Relaxed structures: SnGeSi2O8

In SnGeSi2O8, every Ge atom was replaced by C, Zr or Hf. Each began in the structure of SnGeSi2O8, and the atoms and the lattice relaxed within its symmetry.

SnHfSi2O8 (P3m1), held on the lattice of SnGeSi2O8, relaxed in PBEsol:
{"group": "P3m1", "cell": {"a": 5.484, "c": 9.394}, "sites": [["Hf", "1a", 0, 0, 0.0949], ["O", "1a", 0, 0, 0.2954], ["O", "1b", "1/3", "2/3", 0.7061], ["O", "3d", 0.1666, 0.3331, 0.5025], ["O", "3d", 0.167, 0.334, 0.9986], ["Si", "1a", 0, 0, 0.4612], ["Si", "1b", "1/3", "2/3", 0.5397], ["Sn", "1b", "1/3", "2/3", 0.8993]]}
